Crystal record: PdRu6Sn4 (P3m1)

This crystal was built from PdNi6Ge4 (P3m1; itself made from Ni7Ge4 by substitution) by replacing Ge by Sn, then replacing Ni by Ru.

Structure relaxed by PBEsol in the program VASP. Also run on that structure: r2SCAN (GPAW) and GAM (VASP). Relaxed separately: the machine-learned potential PET-OMat-S.

Computing times, on virtual CPUs of a shared Intel Xeon server
Method | k-points | One run
PBEsol (VASP) | 8×8×3 | not given
GAM (VASP) | 8×8×3 | not given
r2SCAN (GPAW) | 8×8×3 | 19 min on 8 CPUs
PET-OMat-S | n/a | under 1 s on 1 CPU
One run is the wall time to compute the 11-atom cell from scratch, at fixed geometry with those k-points, plus any analysis of its bands, orbitals and charges, which differs between methods.

A machine-learned potential finds that this structure, once disturbed, distorts and gains at least 11 meV per atom. GAM is a nonseparable gradient functional of the Minnesota family, made for molecules, including those with transition metals. The density of states is a broadened average over interpolated bands, and can be 20% or more from the value at the Fermi level itself. The spins were started parallel, and another order may lie lower.

Method | Formation energy (eV/atom) | Spin moment per atom (μB) | Volume per atom (Å³) | Density of states within 0.4 eV of E_F (states/eV per atom)
PBEsol | 0.103 | 0.11 | 16.53 | 1.00
PET-OMat-S | 0.120 | n/a | 17.19 | n/a
r2SCAN | n/a | 0.32 | n/a | 0.72
GAM | n/a | 0.27 | n/a | 0.88

It has no band gap in PBEsol, and the states at the Fermi level are mainly Ru d.

At 0 K, PET-OMat-S finds almost no stiffness against one strain. In PBEsol it is unstable against its elements.

The crystal is trigonal (P3m1). Its primitive cell in POSCAR format:
PdRu6Sn4
1.0
4.397 0 0
-2.1985 3.8079 0
0 0 10.8588
Ru Sn Pd
6 4 1
Direct
0 0 0.3756
0 0 0.8837
0 0 0.1214
0 0 0.6252
0.6667 0.3333 0.4591
0.3333 0.6667 0.7788
0.6667 0.3333 0.2122
0.6667 0.3333 0.7358
0.3333 0.6667 0.014
0.3333 0.6667 0.5259
0.3333 0.6667 0.2684